Relaxed structures: NbRhAl2

In NbRhAl2, a fraction x of the Nb atoms was replaced by W. Every composition used one cell of 12 atoms with 3 of these sites, and the atoms and the lattice relaxed.

NbRhAl2 (Cmmm), relaxed in r2SCAN (our DFT code):
{"group": "Cmmm", "cell": {"a": 4.157, "b": 4.158, "c": 6.901}, "sites": [["Al", "4l", 0, 0.5, 0.2841], ["Nb", "2a", 0, 0, 0], ["Rh", "2d", 0, 0, 0.5]]}

NbRhAl2 (Cmmm), relaxed in PBEsol (our DFT code):
{"group": "Cmmm", "cell": {"a": 4.138, "b": 4.142, "c": 6.877}, "sites": [["Al", "4l", 0, 0.5, 0.2827], ["Nb", "2a", 0, 0, 0], ["Rh", "2d", 0, 0, 0.5]]}

NbRhAl2 (Cmmm), relaxed in MS-PBEl (VASP):
{"group": "Cmmm", "cell": {"a": 4.157, "b": 4.164, "c": 6.913}, "sites": [["Al", "4l", 0, 0.5, 0.2833], ["Nb", "2a", 0, 0, 0], ["Rh", "2d", 0, 0, 0.5]]}

NbRhAl2 (Cmmm), relaxed in HSE06 (our DFT code):
{"group": "Cmmm", "cell": {"a": 4.143, "b": 4.149, "c": 6.879}, "sites": [["Al", "4l", 0, 0.5, 0.2839], ["Nb", "2a", 0, 0, 0], ["Rh", "2d", 0, 0, 0.5]]}

Nb2WRh3Al6 (Cmmm), relaxed in PBEsol (our DFT code):
{"group": "Cmmm", "cell": {"a": 4.113, "b": 12.321, "c": 6.877}, "sites": [["Al", "4l", 0, 0.5, 0.2809], ["Al", "8n", 0, 0.1658, 0.2809], ["Nb", "4i", 0, 0.3367, 0], ["Rh", "2d", 0, 0, 0.5], ["Rh", "4j", 0, 0.3337, 0.5], ["W", "2a", 0, 0, 0]]}

Nb2WRh3Al6 (Cmmm), relaxed in MS-PBEl (VASP):
{"group": "Cmmm", "cell": {"a": 4.13, "b": 12.378, "c": 6.908}, "sites": [["Al", "4l", 0, 0.5, 0.2812], ["Al", "8n", 0, 0.1656, 0.2813], ["Nb", "4i", 0, 0.3368, 0], ["Rh", "2d", 0, 0, 0.5], ["Rh", "4j", 0, 0.3337, 0.5], ["W", "2a", 0, 0, 0]]}

Nb2WRh3Al6 (Cmmm), relaxed in HSE06 (our DFT code):
{"group": "Cmmm", "cell": {"a": 4.12, "b": 12.345, "c": 6.863}, "sites": [["Al", "4l", 0, 0.5, 0.2821], ["Al", "8n", 0, 0.1659, 0.2822], ["Nb", "4i", 0, 0.3363, 0], ["Rh", "2d", 0, 0, 0.5], ["Rh", "4j", 0, 0.3339, 0.5], ["W", "2a", 0, 0, 0]]}

NbW2Rh3Al6 (Cmmm), relaxed in PBEsol (our DFT code):
{"group": "Cmmm", "cell": {"a": 4.047, "b": 12.082, "c": 7.053}, "sites": [["Al", "4l", 0, 0.5, 0.2771], ["Al", "8n", 0, 0.1676, 0.2804], ["Nb", "2a", 0, 0, 0], ["Rh", "2d", 0, 0, 0.5], ["Rh", "4j", 0, 0.3334, 0.5], ["W", "4i", 0, 0.3262, 0]]}

NbW2Rh3Al6 (Cmmm), relaxed in HSE06 (our DFT code):
{"group": "Cmmm", "cell": {"a": 4.061, "b": 12.075, "c": 7.044}, "sites": [["Al", "4l", 0, 0.5, 0.2788], ["Al", "8n", 0, 0.1677, 0.2821], ["Nb", "2a", 0, 0, 0], ["Rh", "2d", 0, 0, 0.5], ["Rh", "4j", 0, 0.3333, 0.5], ["W", "4i", 0, 0.3261, 0]]}

WRhAl2 (Cmmm), relaxed in r2SCAN (our DFT code):
{"group": "Cmmm", "cell": {"a": 3.981, "b": 3.99, "c": 7.202}, "sites": [["Al", "4l", 0, 0.5, 0.2782], ["Rh", "2d", 0, 0, 0.5], ["W", "2a", 0, 0, 0]]}

WRhAl2 (Cmmm), relaxed in PBEsol (our DFT code):
{"group": "Cmmm", "cell": {"a": 3.963, "b": 3.965, "c": 7.231}, "sites": [["Al", "4l", 0, 0.5, 0.2774], ["Rh", "2d", 0, 0, 0.5], ["W", "2a", 0, 0, 0]]}

WRhAl2 (Cmmm), relaxed in MS-PBEl (VASP):
{"group": "Cmmm", "cell": {"a": 3.985, "b": 3.987, "c": 7.223}, "sites": [["Al", "4l", 0, 0.5, 0.2777], ["Rh", "2d", 0, 0, 0.5], ["W", "2a", 0, 0, 0]]}

WRhAl2 (Cmmm), relaxed in HSE06 (our DFT code):
{"group": "Cmmm", "cell": {"a": 3.961, "b": 3.968, "c": 7.242}, "sites": [["Al", "4l", 0, 0.5, 0.2795], ["Rh", "2d", 0, 0, 0.5], ["W", "2a", 0, 0, 0]]}
